Relaxed structures: Ba2SnGe

One point defect at a time was put into Ba2SnGe: Ge vacancy; Ba vacancy (next to 8 Ba, 3 Ge and 4 Sn). The perfect cell has 32 atoms. Its lattice was held, and the atoms relaxed.

Ba2SnGe (P21/m), relaxed in r2SCAN:
{"group": "P2_1/m", "cell": {"a": 6.727, "b": 4.509, "c": 10.002, "beta": 105.22}, "sites": [["Ba", "2e", 0.1952, 0.75, 0.4269], ["Ba", "2e", 0.2874, 0.25, 0.0628], ["Ge", "2e", 0.1485, 0.75, 0.7856], ["Sn", "2e", 0.3548, 0.25, 0.7168]]}

Ba2SnGe (P21/m), relaxed in PBEsol:
{"group": "P2_1/m", "cell": {"a": 6.647, "b": 4.431, "c": 9.846, "beta": 105.57}, "sites": [["Ba", "2e", 0.1967, 0.75, 0.4258], ["Ba", "2e", 0.285, 0.25, 0.0634], ["Ge", "2e", 0.1483, 0.75, 0.7858], ["Sn", "2e", 0.3559, 0.25, 0.7165]]}

A neutral Ge vacancy in Ba2SnGe (P21/m), 32-atom cell, relaxed in r2SCAN:
31
Lattice="4.0581 0 9.6694 -6.7271 9.0171 -0.0303 -6.7271 -9.0171 -0.0303" pbc="T T T"
Ba -11.707 1.14 0.549
Ba -4.98 -3.394 0.579
Ba -4.935 1.006 0.633
Ba -4.935 5.757 0.633
Ge -8.274 -3.382 2.026
Ge -8.261 1.151 2.009
Ge -8.261 5.612 2.009
Ge -1.547 1.128 2.056
Sn -3.13 -5.636 2.705
Sn -3.106 -1.172 2.701
Sn -9.834 -1.083 2.671
Sn -3.13 3.381 2.711
Ba -6.536 -5.636 4.146
Ba -6.536 -1.149 4.138
Ba -6.522 3.381 4.075
Ba 0.191 -1.105 4.168
Ba -2.851 -3.393 5.534
Ba -2.853 1.002 5.455
Ba -9.578 1.139 5.504
Ba -2.853 5.761 5.455
Sn -6.372 -3.36 6.94
Sn -6.246 1.176 6.891
Sn -6.246 5.587 6.891
Sn 0.355 1.106 6.97
Ge -7.81 -1.05 7.54
Ge -1.079 -5.636 7.592
Ge -1.083 -1.204 7.57
Ba -4.475 -5.636 8.979
Ba -4.453 -1.148 8.978
Ba 2.274 -1.107 9.009
Ba -4.465 3.381 9.044

A neutral Ge vacancy in Ba2SnGe (P21/m), 32-atom cell, relaxed in PBEsol:
31
Lattice="3.9859 0 9.4928 -6.6473 8.8617 -0.0129 -6.6473 -8.8617 -0.0129" pbc="T T T"
Ba -4.938 -3.337 0.59
Ba -4.902 1.005 0.632
Ba -11.585 1.121 0.577
Ba -4.902 5.641 0.632
Ge -8.183 -3.325 2.011
Ge -8.163 1.125 1.991
Ge -1.536 1.11 2.024
Ge -8.163 5.521 1.991
Sn -3.108 -5.539 2.663
Sn -9.736 -1.07 2.654
Sn -3.088 -1.146 2.667
Sn -3.108 3.323 2.678
Ba -6.447 3.323 4.016
Ba -6.454 -5.539 4.07
Ba -6.457 -1.132 4.067
Ba 0.191 -1.083 4.08
Ba -2.844 0.996 5.387
Ba -9.496 1.126 5.441
Ba -2.844 5.65 5.387
Ba -2.848 -3.341 5.454
Sn -6.303 -3.327 6.833
Sn -6.184 1.144 6.788
Sn 0.344 1.112 6.845
Sn -6.184 5.503 6.788
Ge -1.089 -1.169 7.443
Ge -7.736 -1.046 7.43
Ge -1.093 -5.539 7.471
Ba -4.416 -5.539 8.839
Ba -4.405 -1.135 8.836
Ba 2.243 -1.081 8.849
Ba -4.403 3.323 8.885

A neutral Ba vacancy (next to 8 Ba, 3 Ge and 4 Sn) in Ba2SnGe (P21/m), 32-atom cell, relaxed in r2SCAN:
31
Lattice="4.0581 0 9.6694 -6.7271 9.0171 -0.0303 -6.7271 -9.0171 -0.0303" pbc="T T T"
Ba -4.987 1.096 0.614
Ba -11.73 1.21 0.644
Ba -4.987 5.667 0.614
Ba -5.003 -3.464 0.674
Ge -8.364 -3.338 1.953
Ge -8.248 1.097 2.035
Ge -1.636 1.084 1.984
Ge -8.248 5.666 2.035
Sn -9.878 -1.108 2.689
Sn -3.151 -1.146 2.719
Sn -9.778 3.381 2.664
Sn -3.101 3.381 2.655
Ba -6.554 -1.202 4.102
Ba 0.173 -1.052 4.132
Ba -6.513 3.381 4.102
Ba -2.906 -3.432 5.488
Ba -9.633 1.178 5.458
Ba -2.722 1.219 5.45
Ba -2.722 5.544 5.45
Sn -6.28 -3.396 6.933
Sn -6.273 1.12 6.886
Sn -6.273 5.643 6.886
Sn 0.447 1.141 6.963
Ge -1.103 -5.636 7.58
Ge -7.843 -1.118 7.558
Ge -1.116 -1.136 7.588
Ge -1.074 3.381 7.727
Ba -4.454 -5.636 9.017
Ba -4.428 -1.108 8.999
Ba 2.299 -1.146 9.029
Ba -4.44 3.381 9.006

A neutral Ba vacancy (next to 8 Ba, 3 Ge and 4 Sn) in Ba2SnGe (P21/m), 32-atom cell, relaxed in PBEsol:
31
Lattice="3.9859 0 9.4928 -6.6473 8.8617 -0.0129 -6.6473 -8.8617 -0.0129" pbc="T T T"
Ba -4.948 1.072 0.621
Ba -4.948 5.574 0.621
Ba -4.951 -3.401 0.663
Ba -11.598 1.186 0.651
Ge -8.27 -3.278 1.927
Ge -1.622 1.063 1.94
Ge -8.16 1.079 2.025
Ge -8.16 5.567 2.025
Sn -3.073 3.323 2.618
Sn -3.04 -5.539 2.664
Sn -9.781 -1.091 2.674
Sn -3.134 -1.125 2.687
Ba -6.483 -1.191 4.039
Ba -6.43 3.323 4.034
Ba 0.164 -1.025 4.052
Ba -2.886 -3.372 5.415
Ba -9.533 1.157 5.402
Ba -2.727 1.191 5.38
Ba -2.727 5.456 5.38
Sn -6.214 -3.342 6.827
Sn -6.199 1.097 6.772
Sn 0.433 1.126 6.84
Sn -6.199 5.549 6.772
Ge -7.767 -1.099 7.444
Ge -1.098 -5.539 7.45
Ge -1.12 -1.117 7.457
Ge -1.08 3.323 7.616
Ba -4.404 -5.539 8.87
Ba -4.38 -1.09 8.852
Ba 2.268 -1.126 8.865
Ba -4.399 3.323 8.863
